Crystal record: MgZnCdGe3As6 (P1)

This crystal was built from ZnGeAs2 (P-4m2) by replacing 33.3% of the Zn by Cd in an ordered pattern, then replacing Cd by Mg, then replacing 50% of the Zn by Cd in an ordered pattern.

Structure relaxed by r2SCAN in our DFT code. Relaxed separately: PBEsol (our DFT code) and the machine-learned potential PET-OMat-S.

Computing times, on virtual CPUs of a shared AMD EPYC server
Method | k-points | One run
r2SCAN (our DFT code) | 6×6×4 | 2.6 min on 2 CPUs
PBEsol (our DFT code) | 6×6×4 | 3.2 min on 1 CPU
MS1 (VASP) | 6×6×4 | not given
r2SCAN+SOC (our DFT code) | 6×6×4 | 1.7 min on 12 CPUs
HSE12s (our DFT code) | 6×6×4 | 2.6 min on 8 CPUs
HSE06 (our DFT code) | 6×6×4 | 2.7 min on 8 CPUs
PET-OMat-S | n/a | under 1 s on 1 CPU
One run is the wall time to compute the 12-atom cell from scratch, at fixed geometry with those k-points, plus any analysis of its bands, orbitals and charges, which differs between methods.

The density of states is a broadened average over interpolated bands, and can be 20% or more from the value at the Fermi level itself.

The crystal is triclinic (P1). Its primitive cell in extended XYZ format, in Å:
12
Lattice="-4.0296 4.0295 0.0022 0.0005 -4.0258 5.9521 4.0275 4.0305 5.9558" pbc="T T T"
Mg 4.012 4.014 5.944
Cd 0 -0.007 5.964
Zn 0.012 4.05 5.959
Ge 2.027 2.041 3.02
Ge 1.994 2.01 8.886
Ge -2.005 2.01 2.982
As 0.025 1.963 1.599
As -0.027 2.113 7.458
As 0.003 5.989 7.468
As -1.922 4.031 4.446
As 1.942 4.065 4.445
As -2.042 -0.022 4.361

Property | r2SCAN | PBEsol | PET-OMat-S
Formation energy (eV/atom) | −0.190 | −0.081 | −0.120
Volume per atom (Å³) | 24.16 | 23.99 | 25.24
Bulk modulus (GPa) | n/a | 60 | 52
Density of states within 0.4 eV of E_F (states/eV per atom) | 0.13 | 0.17 | n/a
Shear modulus (GPa) | n/a | 26 | 26
Debye temperature from elasticity (K) | n/a | 262 | 265

It has no band gap in r2SCAN, and the states at the Fermi level are mainly As p.

At 0 K, r2SCAN finds no imaginary vibration at the zone centre. Its r2SCAN energy of mixing from MgZn2Ge3As6 and MgCd2Ge3As6 in the C2 structure is +4 meV/atom.